Computed properties of SrCePdO4 (I4mm)

SrCePdO4 was derived from SrCeNiO4 (I4mm; itself made from Nd2NiO4 by substitution) by replacing Ni by Pd.

PBE: plane-wave DFT (GPAW), gave the structure
SevenNet-l3i5: machine-learned potential, relaxed for itself
rVV10: plane-wave DFT (VASP), at the PBE geometry

Computing times, on virtual CPUs of a shared server
Method | k-points | One run
PBE (GPAW) | 9×9×9 | 8.6 min on 8 CPUs
SevenNet-l3i5 | n/a | under 1 s on 1 CPU
One run is the wall time to compute the 7-atom cell from scratch, at fixed geometry with those k-points, plus any analysis of its bands, orbitals and charges, which differs between methods.

A machine-learned potential finds that this structure, once disturbed, distorts and gains at least 253 meV per atom. The density of states is a broadened average over interpolated bands, and can be 20% or more from the value at the Fermi level itself. The orbitals' densities at the program's own Fermi level add up to more than the PBE density of states. Two such values in three are over 10% too low, and some by half.

The crystal is tetragonal (I4mm). Its primitive cell in JSON:
{"lattice_angstrom": [[0.0, -3.8488, 0.0], [-3.8488, 0.0, 0.0], [1.9244, -1.9244, -6.9226]], "species": ["O", "O", "O", "O", "Pd", "Sr", "Ce"], "fractional": [[0.5228, 0.9772, 0.9544], [0.0228, 0.4772, 0.9544], [0.7924, 0.2076, 0.4152], [0.1807, 0.8193, 0.6386], [0.9925, 0.0075, 0.0151], [0.3477, 0.6523, 0.3045], [0.6411, 0.3589, 0.7178]]}

Property | Method and value
Formation energy (eV/atom) | PBE gives −2.080
Volume per atom (Å³) | PBE gives 14.65, SevenNet-l3i5 gives 14.78
Density of states at E_F (states/eV per atom) | PBE gives 0.65, rVV10 gives 0.76

It has no band gap in PBE, and the states at the Fermi level are mainly Ce f.

At 0 K, SevenNet-l3i5 finds it unstable, with imaginary vibration at the zone centre (down to 138i cm⁻¹).